Relaxed structures: Sr3Ru4Sn4

One point defect at a time was put into Sr3Ru4Sn4: Ru vacancy; Sn vacancy; Sr interstitial. The perfect cell has 33 atoms. Its lattice was held, and the atoms relaxed.

Sr3Ru4Sn4 (I-42m), relaxed in r2SCAN:
{"group": "I-42m", "cell": {"a": 8.118, "c": 8.118}, "sites": [["Ru", "8i", 0.1184, 0.1184, 0.1183], ["Sn", "8i", 0.1956, 0.1956, 0.8043], ["Sr", "2b", 0, 0, 0.5], ["Sr", "4c", 0, 0.5, 0]]}

Sr3Ru4Sn4 (I-42m), relaxed in PBEsol:
{"group": "I-42m", "cell": {"a": 8.059, "c": 8.059}, "sites": [["Ru", "8i", 0.1175, 0.1175, 0.8826], ["Sn", "8i", 0.197, 0.197, 0.1971], ["Sr", "2b", 0, 0, 0.5], ["Sr", "4c", 0, 0.5, 0]]}

A neutral Ru vacancy in Sr3Ru4Sn4 (I-42m), 33-atom cell, relaxed in r2SCAN:
32
Lattice="0 0 -8.1181 0 8.1181 0 12.1772 -4.0591 -4.0591" pbc="T T T"
Sn 10.631 2.356 -10.659
Sn 9.728 -1.549 -9.667
Sn 6.534 1.633 -9.649
Ru 7.184 -0.947 -9.065
Ru 9.089 1.006 -9.058
Sr 4.103 -0.097 -8.215
Sr 0.018 3.924 -8.104
Sr 4.052 4.013 -8.125
Sr 8.09 4.117 -8.051
Sr 12.159 0.07 -8.049
Ru 0.95 7.153 -7.19
Ru 9.089 -0.94 -7.112
Ru 7.105 0.994 -7.125
Sn 1.743 1.517 -6.601
Sn 6.534 -1.531 -6.485
Sn 9.635 1.624 -6.494
Sn 10.631 -2.541 -5.762
Sn 5.622 2.497 -5.621
Sn 2.445 5.645 -5.649
Ru 3.051 3.104 -5.014
Ru 11.219 3.101 -5.017
Ru 5.009 5.032 -5.019
Sr 0.018 0.014 -4.194
Sr 4.052 -0.007 -4.105
Sr 8.09 0.067 -4.001
Sr 8.149 4.114 -4.004
Ru 5.009 3.099 -3.086
Ru 3.092 5.034 -3.084
Sn 2.445 2.469 -2.473
Sn 5.631 5.664 -2.454
Sn 1.553 6.487 -1.631
Ru 0.95 0.929 -0.965

A neutral Ru vacancy in Sr3Ru4Sn4 (I-42m), 33-atom cell, relaxed in PBEsol:
32
Lattice="0 0 -8.0594 0 8.0594 0 12.0891 -4.0297 -4.0297" pbc="T T T"
Sn 10.536 2.358 -10.563
Sn 9.704 -1.579 -9.638
Sn 6.48 1.622 -9.601
Ru 7.155 -0.943 -9.003
Ru 9.023 0.971 -8.992
Sr 4.073 -0.073 -8.133
Sr 4.022 4.001 -8.066
Sr 12.068 0.065 -7.994
Sr 0.017 3.923 -8.047
Sr 8.04 4.083 -8.014
Ru 9.023 -0.933 -7.088
Ru 7.067 0.968 -7.091
Ru 0.929 7.118 -7.136
Sn 1.705 1.528 -6.531
Sn 6.48 -1.542 -6.437
Sn 9.575 1.621 -6.438
Sn 10.536 -2.503 -5.701
Sn 5.579 2.454 -5.605
Sn 2.415 5.625 -5.61
Ru 3.035 3.092 -4.967
Ru 11.143 3.088 -4.971
Ru 4.966 4.984 -4.98
Sr 0.017 0.012 -4.136
Sr 4.022 -0.007 -4.059
Sr 8.04 0.046 -3.976
Sr 8.07 4.06 -3.999
Ru 4.966 3.079 -3.076
Ru 3.081 4.993 -3.066
Sn 2.415 2.449 -2.435
Sn 5.609 5.628 -2.431
Sn 1.56 6.442 -1.618
Ru 0.929 0.924 -0.941

A neutral Sn vacancy in Sr3Ru4Sn4 (I-42m), 33-atom cell, relaxed in r2SCAN:
32
Lattice="0 0 -8.1181 0 8.1181 0 12.1772 -4.0591 -4.0591" pbc="T T T"
Ru 11.181 -3.145 -11.264
Sn 10.566 2.396 -10.591
Sn 6.507 1.646 -9.654
Ru 7.216 -0.881 -8.999
Ru 9.015 0.905 -9.01
Sr 12.031 -0.176 -8.294
Sr 8.285 4.195 -8.317
Sr 4.098 4.128 -8.124
Sr 4.047 0.072 -8.046
Ru 9.015 -0.892 -7.213
Ru 7.136 1.028 -7.09
Ru 0.929 7.171 -7.148
Sn 6.507 -1.536 -6.472
Sn 1.507 1.618 -6.5
Sn 9.684 1.622 -6.496
Sn 10.566 -2.472 -5.722
Sn 5.554 2.488 -5.63
Sn 2.452 5.653 -5.625
Ru 3.051 3.114 -5.004
Ru 11.231 3.104 -5.014
Ru 5.009 5.053 -5.005
Sr 8.109 3.902 -4.216
Sr 0.074 7.981 -4.053
Sr 4.098 -0.006 -3.99
Sr 8.285 -0.199 -3.923
Ru 5.009 3.113 -3.065
Ru 3.108 5.045 -3.073
Sn 2.452 2.493 -2.465
Sn 5.753 5.641 -2.477
Sn 1.637 6.565 -1.553
Ru 0.929 0.97 -0.947
Sr 0.074 4.065 -0.137

A neutral Sn vacancy in Sr3Ru4Sn4 (I-42m), 33-atom cell, relaxed in PBEsol:
32
Lattice="0 0 -8.0594 0 8.0594 0 12.0891 -4.0297 -4.0297" pbc="T T T"
Ru 11.09 -3.105 -11.165
Sn 10.482 2.381 -10.506
Sn 6.462 1.636 -9.599
Ru 8.96 0.891 -8.954
Ru 7.165 -0.883 -8.942
Sr 8.236 4.165 -8.266
Sr 11.945 -0.18 -8.24
Sr 4.066 4.098 -8.065
Sr 4.023 0.069 -7.99
Ru 8.96 -0.895 -7.168
Ru 0.914 7.133 -7.094
Ru 7.095 1.01 -7.049
Sn 6.462 -1.54 -6.424
Sn 1.51 1.616 -6.443
Sn 9.628 1.611 -6.448
Sn 10.482 -2.447 -5.679
Sn 5.522 2.454 -5.605
Sn 2.42 5.626 -5.594
Ru 3.036 3.101 -4.959
Ru 11.148 3.091 -4.968
Ru 4.963 5.006 -4.964
Sr 8.046 3.872 -4.187
Sr 4.066 -0.006 -3.962
Sr 0.067 7.932 -4.018
Sr 8.236 -0.206 -3.895
Ru 4.963 3.095 -3.053
Ru 3.088 5.003 -3.056
Sn 5.713 5.608 -2.451
Sn 2.42 2.465 -2.433
Sn 1.629 6.514 -1.546
Ru 0.914 0.966 -0.926
Sr 0.067 4.041 -0.128

A neutral Sr interstitial in Sr3Ru4Sn4 (I-42m), 33-atom cell, relaxed in r2SCAN:
34
Lattice="0 0 -8.1181 0 8.1181 0 12.1772 -4.0591 -4.0591" pbc="T T T"
Ru 11.09 -3.099 -11.143
Sn 10.512 2.533 -10.492
Sn 9.611 -1.532 -9.68
Sn 6.511 1.535 -9.67
Ru 7.069 -1.019 -9.006
Ru 9.038 0.958 -9.035
Sr 3.975 -0.006 -8.06
Sr 12.106 -0.012 -8.059
Sr 8.596 4.05 -8.055
Sr 5.411 4.062 -8.073
Sr 2.481 4.047 -8.046
Ru 9.037 -0.975 -7.083
Ru 7.07 1.005 -7.115
Ru 0.878 7.097 -7.11
Sn 6.51 -1.547 -6.449
Sn 1.439 1.524 -6.437
Sn 9.614 1.513 -6.437
Sn 10.511 -2.55 -5.623
Sn 5.569 2.381 -5.468
Sn 2.381 5.733 -5.451
Ru 3.01 3.11 -5.006
Ru 11.092 3.082 -4.972
Ru 4.937 4.997 -5.013
Sr 3.974 0 -4.004
Sr 7.905 -0.005 -4
Sr 11.494 -0.01 -3.999
Sr 8.023 4.05 -3.999
Sr 0.029 8.107 -3.994
Ru 4.944 3.112 -2.996
Ru 3.015 4.994 -2.985
Sn 5.573 5.738 -2.552
Sn 2.385 2.375 -2.536
Sn 1.443 6.573 -1.552
Ru 0.88 1.005 -0.882

A neutral Sr interstitial in Sr3Ru4Sn4 (I-42m), 33-atom cell, relaxed in PBEsol:
34
Lattice="0 0 -8.0594 0 8.0594 0 12.0891 -4.0297 -4.0297" pbc="T T T"
Ru 11.019 -3.086 -11.071
Sn 10.422 2.501 -10.404
Sn 9.553 -1.536 -9.621
Sn 6.448 1.527 -9.627
Ru 8.962 0.942 -8.961
Ru 7.025 -1.007 -8.927
Sr 3.946 -0.005 -8.002
Sr 12.014 -0.012 -7.998
Sr 2.467 4.016 -7.988
Sr 5.375 4.035 -8.015
Sr 8.524 4.02 -7.996
Ru 7.027 0.994 -7.077
Ru 0.864 7.049 -7.073
Ru 8.96 -0.959 -7.039
Sn 6.447 -1.536 -6.375
Sn 1.444 1.513 -6.364
Sn 9.557 1.517 -6.379
Sn 10.424 -2.516 -5.594
Sn 5.544 2.345 -5.432
Sn 2.345 5.71 -5.414
Ru 2.997 3.097 -4.967
Ru 4.89 4.951 -4.974
Ru 11.021 3.069 -4.928
Sr 3.946 0 -3.975
Sr 7.871 -0.005 -3.971
Sr 11.424 -0.009 -3.969
Sr 7.968 4.021 -3.972
Sr 0.009 8.048 -3.965
Ru 4.897 3.099 -2.978
Ru 3.003 4.949 -2.968
Sn 2.35 2.339 -2.516
Sn 5.551 5.715 -2.533
Sn 1.448 6.523 -1.566
Ru 0.866 0.993 -0.862
